SrLa3Te4 (Cmmm)

The starting structure is a calculated one from the Alexandria database (agm003560283).

Method
r2SCAN: meta-GGA DFT (VASP), gave the structure
HSE06: hybrid DFT (VASP), at the r2SCAN geometry
PBEsol: plane-wave DFT (VASP), relaxed for itself
PET-MAD-S 1.6: machine-learned potential, relaxed for itself

Computing times, on virtual CPUs of a shared Intel Xeon server
Method | k-points | One run
r2SCAN (VASP) | 5×5×8 | 6.6 min on 12 CPUs
PBEsol (VASP) | 5×5×8 | 4.5 min on 2 CPUs
TM (VASP) | 5×5×8 | 24 min on 4 CPUs
HSE06 (VASP) | 4×4×8 | 12 min on 16 CPUs
PET-MAD-S 1.6 | n/a | under 1 s on 1 CPU
One run is the wall time to compute the 8-atom cell from scratch, at fixed geometry with those k-points, plus any analysis of its bands, orbitals and charges, which differs between methods. HSE06 (VASP) takes its exact exchange from every second k-point along each axis.

HSE06 tends to make a metal's bands too wide and its moments too large, so a GGA is often nearer to measurement. The density of states is a broadened average over interpolated bands, and can be 20% or more from the value at the Fermi level itself.

Structure
data_SrLa3Te4
_symmetry_space_group_name_H-M 'Cmmm'
_symmetry_Int_Tables_number 65
_cell_length_a 9.261
_cell_length_b 13.059
_cell_length_c 4.605
_cell_angle_alpha 90
_cell_angle_beta 90
_cell_angle_gamma 90
loop_
_atom_site_label
_atom_site_fract_x
_atom_site_fract_y
_atom_site_fract_z
Sr1 0 0 0
Te1 0.2517 0 0.5
Te2 0 0.2506 0
La1 0 0.5 0
La2 0.25 0.25 0.5

Properties
Property | Method and value
Formation energy (eV/atom) | r2SCAN gives −1.866, PBEsol gives −1.610, PET-MAD-S 1.6 gives −1.854
Volume per atom (Å³) | r2SCAN gives 34.81, PBEsol gives 33.21, PET-MAD-S 1.6 gives 34.39
Bulk modulus (GPa) | PET-MAD-S 1.6 gives 48
Density of states at E_F (states/eV per atom) | r2SCAN gives 0.58, HSE06 gives 0.45, PBEsol gives 0.58

It has no band gap in r2SCAN. It has none in HSE06 either. r2SCAN in the program GPAW has no result, as it didn't converge within the allowed steps.

Stability
At 0 K, PET-MAD-S 1.6 finds it unstable, with imaginary vibration at the zone centre (down to 78i cm⁻¹).